Relaxed structures: Mo3C2Si

In Mo3C2Si, one Mo atom in 24 (6-fold site) was replaced by Nb, W or Re. All runs used one cell of 48 atoms, in which the atoms and the lattice relaxed.

Mo3C2Si (P63/mmc), relaxed in r2SCAN:
{"group": "P6_3/mmc", "cell": {"a": 3.089, "c": 17.362}, "sites": [["C", "4f", "1/3", "2/3", 0.074], ["Mo", "2a", 0, 0, 0], ["Mo", "4f", "1/3", "2/3", 0.6396], ["Si", "2b", 0, 0, 0.25]]}

Mo3C2Si (P63/mmc), relaxed in HSE06:
{"group": "P6_3/mmc", "cell": {"a": 3.066, "c": 17.278}, "sites": [["C", "4f", "1/3", "2/3", 0.0738], ["Mo", "2a", 0, 0, 0], ["Mo", "4f", "1/3", "2/3", 0.6389], ["Si", "2b", 0, 0, 0.25]]}

Nb substituting for Mo (6-fold site) in Mo3C2Si (P63/mmc), 1 in 24, relaxed in r2SCAN (doubtful: the cells may differ in a second way, such as a distortion that only some of them made, so their differences needn't come from the stated change):
{"group": "P-3m1", "cell": {"a": 6.194, "c": 17.305}, "sites": [["C", "2d", "1/3", "2/3", 0.5755], ["C", "2d", "1/3", "2/3", 0.925], ["C", "6i", 0.1646, 0.3293, 0.0737], ["C", "6i", 0.1657, 0.3314, 0.4251], ["Mo", "1a", 0, 0, 0], ["Mo", "2d", "1/3", "2/3", 0.1349], ["Mo", "2d", "1/3", "2/3", 0.3652], ["Mo", "3e", 0, 0.5, 0], ["Mo", "3f", 0, 0.5, 0.5], ["Mo", "6i", 0.1664, 0.3329, 0.8584], ["Mo", "6i", 0.1683, 0.3366, 0.6431], ["Nb", "1b", 0, 0, 0.5], ["Si", "2c", 0, 0, 0.2494], ["Si", "6i", 0.0235, 0.5118, 0.2495]]}

Nb substituting for Mo (6-fold site) in Mo3C2Si (P63/mmc), 1 in 24, relaxed in PBEsol:
{"group": "P-3m1", "cell": {"a": 6.133, "c": 17.39}, "sites": [["C", "2d", "1/3", "2/3", 0.5739], ["C", "2d", "1/3", "2/3", 0.9265], ["C", "6i", 0.1667, 0.3334, 0.0733], ["C", "6i", 0.1676, 0.3352, 0.4255], ["Mo", "1a", 0, 0, 0], ["Mo", "2d", "1/3", "2/3", 0.1384], ["Mo", "2d", "1/3", "2/3", 0.3616], ["Mo", "3e", 0, 0.5, 0], ["Mo", "3f", 0, 0.5, 0.5], ["Mo", "6i", 0.1664, 0.3327, 0.8616], ["Mo", "6i", 0.1679, 0.3358, 0.6397], ["Nb", "1b", 0, 0, 0.5], ["Si", "2c", 0, 0, 0.2494], ["Si", "6i", 0.0005, 0.5002, 0.2494]]}

Nb substituting for Mo (6-fold site) in Mo3C2Si (P63/mmc), 1 in 24, relaxed in HSE06 (doubtful: the cells may differ in a second way, such as a distortion that only some of them made, so their differences needn't come from the stated change):
{"group": "P-3m1", "cell": {"a": 6.157, "c": 17.166}, "sites": [["C", "2d", "1/3", "2/3", 0.5756], ["C", "2d", "1/3", "2/3", 0.9248], ["C", "6i", 0.1643, 0.3285, 0.0736], ["C", "6i", 0.1656, 0.3312, 0.4251], ["Mo", "1a", 0, 0, 0], ["Mo", "2d", "1/3", "2/3", 0.1338], ["Mo", "2d", "1/3", "2/3", 0.3662], ["Mo", "3e", 0, 0.5, 0], ["Mo", "3f", 0, 0.5, 0.5], ["Mo", "6i", 0.1662, 0.3324, 0.8585], ["Mo", "6i", 0.1685, 0.337, 0.6432], ["Nb", "1b", 0, 0, 0.5], ["Si", "2c", 0, 0, 0.2493], ["Si", "6i", 0.027, 0.5135, 0.2495]]}

W substituting for Mo (6-fold site) in Mo3C2Si (P63/mmc), 1 in 24, relaxed in r2SCAN (doubtful: the cells may differ in a second way, such as a distortion that only some of them made, so their differences needn't come from the stated change):
{"group": "P-3m1", "cell": {"a": 6.191, "c": 17.264}, "sites": [["C", "2d", "1/3", "2/3", 0.5756], ["C", "2d", "1/3", "2/3", 0.9245], ["C", "6i", 0.1634, 0.3268, 0.4266], ["C", "6i", 0.1644, 0.3288, 0.0739], ["Mo", "1a", 0, 0, 0], ["Mo", "2d", "1/3", "2/3", 0.1346], ["Mo", "2d", "1/3", "2/3", 0.3668], ["Mo", "3e", 0, 0.5, 0], ["Mo", "3f", 0, 0.5, 0.5], ["Mo", "6i", 0.1664, 0.3329, 0.8578], ["Mo", "6i", 0.1675, 0.335, 0.6429], ["Si", "2c", 0, 0, 0.2499], ["Si", "6i", 0.0281, 0.5141, 0.2502], ["W", "1b", 0, 0, 0.5]]}

W substituting for Mo (6-fold site) in Mo3C2Si (P63/mmc), 1 in 24, relaxed in PBEsol:
{"group": "P-3m1", "cell": {"a": 6.129, "c": 17.368}, "sites": [["C", "2d", "1/3", "2/3", 0.5739], ["C", "2d", "1/3", "2/3", 0.9263], ["C", "6i", 0.1655, 0.331, 0.4269], ["C", "6i", 0.1662, 0.3325, 0.0735], ["Mo", "1a", 0, 0, 0], ["Mo", "2d", "1/3", "2/3", 0.1377], ["Mo", "2d", "1/3", "2/3", 0.3633], ["Mo", "3e", 0, 0.5, 0], ["Mo", "3f", 0, 0.5, 0.5], ["Mo", "6i", 0.1665, 0.3331, 0.861], ["Mo", "6i", 0.1671, 0.3343, 0.6394], ["Si", "2c", 0, 0, 0.2499], ["Si", "6i", 0.0049, 0.5025, 0.25], ["W", "1b", 0, 0, 0.5]]}

W substituting for Mo (6-fold site) in Mo3C2Si (P63/mmc), 1 in 24, relaxed in HSE06 (doubtful: the cells may differ in a second way, such as a distortion that only some of them made, so their differences needn't come from the stated change):
{"group": "P-3m1", "cell": {"a": 6.155, "c": 17.131}, "sites": [["C", "2d", "1/3", "2/3", 0.5758], ["C", "2d", "1/3", "2/3", 0.9244], ["C", "6i", 0.1635, 0.3271, 0.4266], ["C", "6i", 0.1642, 0.3285, 0.0737], ["Mo", "1a", 0, 0, 0], ["Mo", "2d", "1/3", "2/3", 0.1339], ["Mo", "2d", "1/3", "2/3", 0.3675], ["Mo", "3e", 0, 0.5, 0], ["Mo", "3f", 0, 0.5, 0.5], ["Mo", "6i", 0.1661, 0.3322, 0.8582], ["Mo", "6i", 0.1675, 0.3349, 0.6427], ["Si", "2c", 0, 0, 0.2498], ["Si", "6i", 0.0287, 0.5143, 0.2501], ["W", "1b", 0, 0, 0.5]]}

Re substituting for Mo (6-fold site) in Mo3C2Si (P63/mmc), 1 in 24, relaxed in r2SCAN:
{"group": "P-3m1", "cell": {"a": 6.18, "c": 17.34}, "sites": [["C", "2d", "1/3", "2/3", 0.5738], ["C", "2d", "1/3", "2/3", 0.9258], ["C", "6i", 0.1656, 0.3312, 0.4267], ["C", "6i", 0.1665, 0.333, 0.0741], ["Mo", "1a", 0, 0, 0], ["Mo", "2d", "1/3", "2/3", 0.1391], ["Mo", "2d", "1/3", "2/3", 0.361], ["Mo", "3e", 0, 0.5, 0], ["Mo", "3f", 0, 0.5, 0.5], ["Mo", "6i", 0.166, 0.332, 0.6394], ["Mo", "6i", 0.1668, 0.3337, 0.8601], ["Re", "1b", 0, 0, 0.5], ["Si", "2c", 0, 0, 0.2503], ["Si", "6i", 0.0019, 0.5009, 0.2504]]}

Re substituting for Mo (6-fold site) in Mo3C2Si (P63/mmc), 1 in 24, relaxed in PBEsol:
{"group": "P-3m1", "cell": {"a": 6.129, "c": 17.348}, "sites": [["C", "2d", "1/3", "2/3", 0.5733], ["C", "2d", "1/3", "2/3", 0.9263], ["C", "6i", 0.1657, 0.3315, 0.427], ["C", "6i", 0.1666, 0.3332, 0.0736], ["Mo", "1a", 0, 0, 0], ["Mo", "2d", "1/3", "2/3", 0.1385], ["Mo", "2d", "1/3", "2/3", 0.3618], ["Mo", "3e", 0, 0.5, 0], ["Mo", "3f", 0, 0.5, 0.5], ["Mo", "6i", 0.1663, 0.3325, 0.6385], ["Mo", "6i", 0.1668, 0.3335, 0.8611], ["Re", "1b", 0, 0, 0.5], ["Si", "2c", 0, 0, 0.2503], ["Si", "6i", 0.001, 0.5005, 0.2503]]}

Re substituting for Mo (6-fold site) in Mo3C2Si (P63/mmc), 1 in 24, relaxed in HSE06:
{"group": "P-3m1", "cell": {"a": 6.136, "c": 17.251}, "sites": [["C", "2d", "1/3", "2/3", 0.5738], ["C", "2d", "1/3", "2/3", 0.926], ["C", "6i", 0.1656, 0.3313, 0.4267], ["C", "6i", 0.1663, 0.3325, 0.0739], ["Mo", "1a", 0, 0, 0], ["Mo", "2d", "1/3", "2/3", 0.1378], ["Mo", "2d", "1/3", "2/3", 0.3621], ["Mo", "3e", 0, 0.5, 0], ["Mo", "3f", 0, 0.5, 0.5], ["Mo", "6i", 0.1658, 0.3315, 0.6387], ["Mo", "6i", 0.167, 0.334, 0.8606], ["Re", "1b", 0, 0, 0.5], ["Si", "2c", 0, 0, 0.2504], ["Si", "6i", 0.0037, 0.5018, 0.2504]]}
